Relaxed structures: CoSb3

In CoSb3, one Co atom in 8 was replaced by Ru, Pd or Pt. All runs used one cell of 32 atoms, in which the atoms and the lattice relaxed.

Ru substituting for Co in CoSb3 (Im-3), 1 in 8, relaxed in r2SCAN (VASP):
{"group": "R-3", "cell": {"a": 12.873, "c": 15.71}, "sites": [["Co", "3b", 0, 0, 0.5], ["Co", "9d", 0, 0.5, 0.5], ["Co", "9e", 0, 0.5, 0], ["Ru", "3a", 0, 0, 0], ["Sb", "18f", 0.0045, 0.1698, 0.5852], ["Sb", "18f", 0.0059, 0.1743, 0.0864], ["Sb", "18f", 0.0568, 0.6084, 0.8585], ["Sb", "18f", 0.0577, 0.7824, 0.6918]]}

Ru substituting for Co in CoSb3 (Im-3), 1 in 8, relaxed in PBEsol (VASP):
{"group": "R-3", "cell": {"a": 12.783, "c": 15.591}, "sites": [["Co", "3b", 0, 0, 0.5], ["Co", "9d", 0, 0.5, 0.5], ["Co", "9e", 0, 0.5, 0], ["Ru", "3a", 0, 0, 0], ["Sb", "18f", 0.0033, 0.1688, 0.585], ["Sb", "18f", 0.0049, 0.1739, 0.0863], ["Sb", "18f", 0.0569, 0.7819, 0.6925], ["Sb", "18f", 0.0571, 0.6091, 0.8592]]}

Pd substituting for Co in CoSb3 (Im-3), 1 in 8, spin-polarized, relaxed in r2SCAN (VASP):
{"group": "R-3", "cell": {"a": 12.91, "c": 15.743}, "sites": [["Co", "3b", 0, 0, 0.5], ["Co", "9d", 0, 0.5, 0.5], ["Co", "9e", 0, 0.5, 0], ["Pd", "3a", 0, 0, 0], ["Sb", "18f", 0.0044, 0.1686, 0.5858], ["Sb", "18f", 0.0065, 0.1781, 0.0876], ["Sb", "18f", 0.0568, 0.784, 0.6923], ["Sb", "18f", 0.0568, 0.6083, 0.8588]]}

Pd substituting for Co in CoSb3 (Im-3), 1 in 8, spin-polarized, relaxed in PBEsol (VASP):
{"group": "R-3", "cell": {"a": 12.818, "c": 15.627}, "sites": [["Co", "3b", 0, 0, 0.5], ["Co", "9d", 0, 0.5, 0.5], ["Co", "9e", 0, 0.5, 0], ["Pd", "3a", 0, 0, 0], ["Sb", "18f", 0.0032, 0.1676, 0.5856], ["Sb", "18f", 0.0056, 0.1776, 0.0873], ["Sb", "18f", 0.056, 0.7835, 0.6932], ["Sb", "18f", 0.0573, 0.6091, 0.8595]]}

Pt substituting for Co in CoSb3 (Im-3), 1 in 8, spin-polarized, relaxed in r2SCAN (VASP):
{"group": "R-3", "cell": {"a": 12.901, "c": 15.766}, "sites": [["Co", "3b", 0, 0, 0.5], ["Co", "9d", 0, 0.5, 0.5], ["Co", "9e", 0, 0.5, 0], ["Pt", "3a", 0, 0, 0], ["Sb", "18f", 0.0045, 0.1687, 0.5857], ["Sb", "18f", 0.0068, 0.1784, 0.088], ["Sb", "18f", 0.0569, 0.7841, 0.6924], ["Sb", "18f", 0.057, 0.6084, 0.859]]}

Pt substituting for Co in CoSb3 (Im-3), 1 in 8, spin-polarized, relaxed in PBEsol (VASP) (doubtful):
{"group": "R-3", "cell": {"a": 12.817, "c": 15.646}, "sites": [["Co", "3b", 0, 0, 0.5], ["Co", "9d", 0, 0.5, 0.5], ["Co", "9e", 0, 0.5, 0], ["Pt", "3a", 0, 0, 0], ["Sb", "18f", 0.0033, 0.1676, 0.5855], ["Sb", "18f", 0.006, 0.1782, 0.0878], ["Sb", "18f", 0.0561, 0.7835, 0.6932], ["Sb", "18f", 0.0575, 0.6092, 0.8596]]}
